Relaxed structures: Ru3Sn2S2

One point defect at a time was put into Ru3Sn2S2: Sn-on-Ru antisite; Sn vacancy (6-fold site); H interstitial. The perfect cell has 28 atoms. Its lattice was held, and the atoms relaxed.

Ru3Sn2S2 (R-3m), relaxed in r2SCAN:
{"group": "R-3m", "cell": {"a": 5.634, "c": 13.376}, "sites": [["Ru", "9d", 0, 0.5, 0.5], ["S", "6c", 0, 0, 0.2887], ["Sn", "3a", 0, 0, 0], ["Sn", "3b", 0, 0, 0.5]]}

Ru3Sn2S2 (R-3m), relaxed in PBEsol:
{"group": "R-3m", "cell": {"a": 5.588, "c": 13.312}, "sites": [["Ru", "9d", 0, 0.5, 0.5], ["S", "6c", 0, 0, 0.2891], ["Sn", "3a", 0, 0, 0], ["Sn", "3b", 0, 0, 0.5]]}

A neutral Sn-on-Ru antisite in Ru3Sn2S2 (R-3m), 28-atom cell, relaxed in r2SCAN:
{"group": "C2/m", "cell": {"a": 11.038, "b": 11.269, "c": 7.887, "beta": 91.69}, "sites": [["Ru", "2a", 0, 0, 0], ["Ru", "4f", 0.25, 0.25, 0.5], ["Ru", "8j", 0.1182, 0.3737, 0.7639], ["Ru", "8j", 0.1291, 0.1218, 0.7461], ["S", "4i", 0.0227, 0.5, 0.3608], ["S", "4i", 0.0366, 0, 0.2895], ["S", "8j", 0.2139, 0.2492, 0.2111], ["Sn", "2b", 0, 0.5, 0], ["Sn", "4g", 0, 0.2347, 0], ["Sn", "4h", 0, 0.2371, 0.5], ["Sn", "4i", 0.2345, 0, 0.0145], ["Sn", "4i", 0.2433, 0, 0.4934]]}

A neutral Sn-on-Ru antisite in Ru3Sn2S2 (R-3m), 28-atom cell, relaxed in PBEsol:
{"group": "C2/m", "cell": {"a": 10.973, "b": 11.177, "c": 7.831, "beta": 91.51}, "sites": [["Ru", "2a", 0, 0, 0], ["Ru", "4f", 0.25, 0.25, 0.5], ["Ru", "8j", 0.1181, 0.3732, 0.7628], ["Ru", "8j", 0.13, 0.1217, 0.7463], ["S", "4i", 0.0232, 0.5, 0.3613], ["S", "4i", 0.0365, 0, 0.2902], ["S", "8j", 0.213, 0.2489, 0.2108], ["Sn", "2b", 0, 0.5, 0], ["Sn", "4g", 0, 0.2347, 0], ["Sn", "4h", 0, 0.2375, 0.5], ["Sn", "4i", 0.2351, 0, 0.0151], ["Sn", "4i", 0.2443, 0, 0.4923]]}

A neutral Sn vacancy (6-fold site) in Ru3Sn2S2 (R-3m), 28-atom cell, relaxed in r2SCAN:
{"group": "R-3m", "cell": {"a": 11.269, "c": 13.376}, "sites": [["Ru", "18g", 0, 0.2499, 0.5], ["Ru", "18h", 0.0836, 0.1673, 0.1804], ["S", "6c", 0, 0, 0.2973], ["S", "18h", 0.0121, 0.506, 0.7144], ["Sn", "3b", 0, 0, 0.5], ["Sn", "9d", 0, 0.5, 0.5], ["Sn", "9e", 0, 0.5, 0]]}

A neutral Sn vacancy (6-fold site) in Ru3Sn2S2 (R-3m), 28-atom cell, relaxed in PBEsol:
{"group": "R-3m", "cell": {"a": 11.177, "c": 13.312}, "sites": [["Ru", "18g", 0, 0.2495, 0.5], ["Ru", "18h", 0.0834, 0.1668, 0.1799], ["S", "6c", 0, 0, 0.2979], ["S", "18h", 0.0129, 0.5064, 0.7143], ["Sn", "3b", 0, 0, 0.5], ["Sn", "9d", 0, 0.5, 0.5], ["Sn", "9e", 0, 0.5, 0]]}

A neutral H interstitial in Ru3Sn2S2 (R-3m), 28-atom cell, relaxed in r2SCAN:
29
Lattice="-5.6345 3.2531 -4.4585 5.6345 3.2531 -4.4585 0 -6.5061 -4.4585" pbc="T T T"
Sn 2.798 -1.626 -11.133
Sn 0.022 3.234 -11.125
Ru 1.397 0.839 -11.045
S -0.045 -0.04 -9.535
Sn -0.011 -3.223 -8.95
S -2.885 -1.646 -8.334
S 2.8 -1.63 -8.322
S -0.017 3.221 -8.319
H 1.635 0.774 -7.51
Ru -1.478 -2.544 -6.775
Ru -2.869 0.015 -6.75
Ru 0.127 4.873 -6.773
Ru 4.155 -2.542 -6.693
Ru 1.291 -2.25 -6.734
Ru 3.018 -0.003 -6.702
Ru 1.272 2.239 -6.677
Ru -1.499 2.541 -6.689
Ru 0.138 -4.854 -6.632
Sn -0.202 -0.025 -6.629
S -0.011 -3.213 -5.088
S -2.875 1.651 -5.101
S 2.847 1.651 -5.109
Sn -0.005 -6.494 -4.472
Sn 2.79 -1.611 -4.498
Sn -2.701 -1.53 -4.525
S -0.016 0.078 -3.878
Ru 1.334 -0.86 -2.289
Ru -1.508 -0.659 -2.33
Sn 2.823 1.638 -2.282

A neutral H interstitial in Ru3Sn2S2 (R-3m), 28-atom cell, relaxed in PBEsol:
29
Lattice="-5.5885 3.2265 -4.4372 5.5885 3.2265 -4.4372 0 -6.453 -4.4372" pbc="T T T"
Sn 2.777 -1.614 -11.081
Sn 0.018 3.213 -11.079
Ru 1.376 0.836 -10.987
S -0.049 -0.049 -9.478
S -2.869 -1.639 -8.301
S 2.778 -1.618 -8.289
S -0.02 3.192 -8.29
H 1.607 0.755 -7.518
Ru -1.469 -2.523 -6.742
Ru 4.127 -2.515 -6.664
Ru 1.285 -2.235 -6.697
Ru -2.845 0.015 -6.725
Ru 2.98 0 -6.671
Ru 1.273 2.228 -6.655
Ru -1.483 2.515 -6.656
Ru 0.121 4.828 -6.739
Ru 0.134 -4.808 -6.598
Sn -0.196 -0.025 -6.587
S -0.014 -3.178 -5.053
S -2.849 1.632 -5.067
S 2.822 1.64 -5.076
Sn 2.768 -1.598 -4.475
Sn -2.67 -1.511 -4.504
Sn -0.007 3.25 -4.469
Sn -0.004 -6.439 -4.447
S -0.01 0.085 -3.86
Ru 1.325 -0.848 -2.27
Ru -1.486 -0.661 -2.309
Sn 2.8 1.629 -2.265
